Orthorhombic Li3AgAuCl5 from first principles

This crystal was built from Li3Ag2F5 (Immm; itself made from LiF by substitution) by replacing 50% of the Ag by Au in an ordered pattern, then replacing F by Cl.

Structure relaxed by PBE+D3(BJ) in our DFT code. Also run on that structure: the hybrid HSE06 (our DFT code) and LDA (VASP).

Computing times, on virtual CPUs of a shared Intel Xeon (Granite Rapids) server
Method | k-points | One run
PBE+D3(BJ) (our DFT code) | 7×7×7 | 3.5 min on 1 CPU
LDA (VASP) | 7×7×7 | not given
r2SCAN+SOC (our DFT code) | 7×7×7 | 12 min on 2 CPUs
HSE06 (our DFT code) | 4×4×4 | 3.3 min on 4 CPUs
One run is the wall time to compute the 10-atom cell from scratch, at fixed geometry with those k-points, plus any analysis of its bands, orbitals and charges, which differs between methods.

A machine-learned potential finds that this structure, once disturbed, distorts and gains at least 59 meV per atom. In PBE+D3(BJ), the valence edge lies off the points of symmetry and was only roughly located, which at times puts the hole mass 10% or more off.

Property | Method and value
Band gap (eV) | PBE+D3(BJ) gives 0.96, HSE06 gives 2.14, LDA gives 0.84
Formation energy (eV/atom) | PBE+D3(BJ) gives −1.233
Volume per atom (Å³) | PBE+D3(BJ) gives 18.36
Harmonic-mean electron mass (m_e) | PBE+D3(BJ) gives 0.569
Harmonic-mean hole mass (m_e) | PBE+D3(BJ) gives 2.14
Highest TO phonon at Γ (cm⁻¹) | PBE+D3(BJ) gives 313

In PBE+D3(BJ) the gap is indirect; the valence edge is mainly Cl p and Au d; the conduction edge is mainly Au s and Cl p. Local-orbital vdW-DF2 in the program SIESTA disagrees on the volume per atom, giving 21.09 Å³.

At 0 K, PBE+D3(BJ) finds it unstable, with imaginary vibration at the zone centre (down to 31i cm⁻¹).

Orthorhombic, Imm2 (No. 44), with a = 3.651 Å, b = 5.029 Å, c = 19.995 Å
Li 2a (0, 0, 0.0854), 2a (0, 0, 0.9098), 2a (0, 0, 0.4980)
Cl 2b (1/2, 0, 0.4131), 2b (1/2, 0, 0.1880), 2b (1/2, 0, 0.0010), 2b (0, 1/2, 0.3200), 2b (0, 1/2, 0.0849)
Au 2a (0, 0, 0.6961)
Ag 2a (0, 0, 0.3036)

Li has 6 Cl at 2.49 to 2.75 Å; Ag has 6 Cl at 2.54 to 2.95 Å; Au has 6 Cl at 2.52 to 3.08 Å.